Orthorhombic Na2Ta2P3Cl3 from first principles

This crystal was modelled from Ag2Ta2P3Cl3 (Amm2; itself made from AgTaS3 by substitution) by replacing Ag by Li, then replacing Li by Na.

How was it computed?
We optimised the atoms and lattice with plane-wave PBE in VASP, keeping the symmetry. For comparison we relaxed it with the machine-learned potential PET-OMat-S.

Computing times, on virtual CPUs of a shared server
Method | k-points | One run
PBE (VASP) | 10×10×4 | 2.5 min on 6 CPUs
r2SCAN (VASP) | 10×10×4 | 4.2 min on 6 CPUs
PET-OMat-S | n/a | under 1 s on 1 CPU
One run is the wall time to compute the 10-atom cell from scratch, at fixed geometry with those k-points, plus any analysis of its bands, orbitals and charges, which differs between methods.

A machine-learned potential finds that this structure, once disturbed, distorts and gains at least 185 meV per atom. The density of states is a broadened average over interpolated bands, and can be 20% or more from the value at the Fermi level itself. The formation energy's elemental references include orthorhombic P.

What does the calculation predict?
Property | Method and value
Formation energy (eV/atom) | PBE gives −0.528, PET-OMat-S gives −0.600
Volume per atom (Å³) | PBE gives 20.82, PET-OMat-S gives 20.73
Density of states at E_F (states/eV per atom) | PBE gives 0.39

It has no band gap in PBE, and the states at the Fermi level are mainly P p and Ta d.

What is known of its stability?
At 0 K, PET-OMat-S finds it unstable, with imaginary vibration at the zone centre (down to 90i cm⁻¹).

Where are the atoms?
Orthorhombic, Amm2 (No. 38), with a = 8.546 Å, b = 3.280 Å, c = 14.860 Å
P 4c (0.305, 0, 0.3282), 2b (1/2, 0, 0.1308)
Cl 4c (0.164, 0, 0.6626), 2a (0, 0, 0.8926)
Na 4c (0.289, 0, 0.9873)
Ta 2b (1/2, 0, 0.7571), 2a (0, 0, 0.2631)